Relaxed structures: AgInSe2

Biaxial strain was applied to AgInSe2 in the (001) plane. Positive strain is tensile. The atoms and the rest of the lattice relaxed, so that the only stress is the imposed one.

AgInSe2 (P4/nmm), -3% biaxial strain in the (001) plane, relaxed in PBEsol (VASP):
{"group": "P4/nmm", "origin": 2, "cell": {"a": 3.796, "c": 12.377}, "sites": [["Ag", "2c", 0.25, 0.25, 0.8819], ["In", "2c", 0.25, 0.25, 0.3382], ["Se", "2c", 0.25, 0.25, 0.1208], ["Se", "2c", 0.25, 0.25, 0.6083]]}

AgInSe2 (P4/nmm), -1.5% biaxial strain in the (001) plane, relaxed in PBEsol (VASP):
{"group": "P4/nmm", "origin": 2, "cell": {"a": 3.854, "c": 11.798}, "sites": [["Ag", "2c", 0.25, 0.25, 0.8765], ["In", "2c", 0.25, 0.25, 0.3516], ["Se", "2c", 0.25, 0.25, 0.1233], ["Se", "2c", 0.25, 0.25, 0.6116]]}

AgInSe2 (P4/nmm), +1.5% biaxial strain in the (001) plane, relaxed in PBEsol (VASP):
{"group": "P4/nmm", "origin": 2, "cell": {"a": 3.972, "c": 11.215}, "sites": [["Ag", "2c", 0.25, 0.25, 0.8746], ["In", "2c", 0.25, 0.25, 0.3638], ["Se", "2c", 0.25, 0.25, 0.1256], ["Se", "2c", 0.25, 0.25, 0.6173]]}

AgInSe2 (P4/nmm), +3% biaxial strain in the (001) plane, relaxed in PBEsol (VASP):
{"group": "P4/nmm", "origin": 2, "cell": {"a": 4.031, "c": 11.064}, "sites": [["Ag", "2c", 0.25, 0.25, 0.8746], ["In", "2c", 0.25, 0.25, 0.3662], ["Se", "2c", 0.25, 0.25, 0.1261], ["Se", "2c", 0.25, 0.25, 0.6185]]}

AgInSe2 (P4/nmm), +3% biaxial strain in the (001) plane, other dimensions held, relaxed in PBEsol (VASP):
{"group": "P4/nmm", "origin": 2, "cell": {"a": 4.031, "c": 11.445}, "sites": [["Ag", "2c", 0.25, 0.25, 0.8747], ["In", "2c", 0.25, 0.25, 0.3638], ["Se", "2c", 0.25, 0.25, 0.128], ["Se", "2c", 0.25, 0.25, 0.6156]]}
